Cu2SnTeS2 (Cc)

This crystal was derived from Cu2SnS3 (Cc) by replacing 33.3% of the S by Te in an ordered pattern.

We optimised the atoms and lattice with plane-wave PBEsol in GPAW, keeping the symmetry. We then ran the hybrid HSE06 (VASP) on the result. For comparison we relaxed it with the machine-learned potential SevenNet-0 and r2SCAN (VASP).

Computing times, on virtual CPUs of a shared Intel Xeon server
Method | k-points | One run
PBEsol (GPAW) | 6×6×5 | 3.6 min on 6 CPUs
r2SCAN (VASP) | 6×6×5 | not given
HSE06 (VASP) | 3×3×3 | not given
SevenNet-0 | n/a | under 1 s on 1 CPU
One run is the wall time to compute the 12-atom cell from scratch, at fixed geometry with those k-points, plus any analysis of its bands, orbitals and charges, which differs between methods.

Spin-orbit coupling is left out of the properties listed below, though the crystal holds Te. The formation energy's elemental references include the S8 molecule.

The crystal is monoclinic (Cc). Its primitive cell in extended XYZ format, in Å:
12
Lattice="3.4278 -5.9564 0.0011 3.4278 5.9564 0.0011 -2.2883 0 6.4628" pbc="T T T"
Te 2.331 1.179 5.833
Te 3.475 -1.179 2.602
S 3.475 3.181 2.406
S 2.331 -3.181 5.638
S -1.347 -0.981 5.639
S -0.203 0.981 2.407
Cu 3.646 -5.007 0.148
Cu 2.502 5.007 3.379
Cu 2.088 -3.224 3.348
Cu 3.232 3.224 0.117
Sn 0.992 -1.239 6.281
Sn 2.136 1.239 3.05

Cu has 3 S at 2.28 to 2.30 and 1 Te at 2.58 to 2.59 Å; Sn has 2 S at 2.44 and 2 Te at 2.79 to 2.80 Å.

At 0 K, SevenNet-0 finds no imaginary vibration in a supercell of 24 atoms. Its PBEsol energy of mixing from Cu2SnS3 and Cu2SnTe3 in the Cc structure is +17 meV/atom.

Property | Method and value
Band gap (eV) | HSE06 gives 0.82, r2SCAN gives 0.16
Formation energy (eV/atom) | PBEsol gives −0.268, SevenNet-0 gives −0.255
Volume per atom (Å³) | PBEsol gives 21.99, SevenNet-0 gives 23.21, r2SCAN gives 22.52
Bulk modulus (GPa) | SevenNet-0 gives 52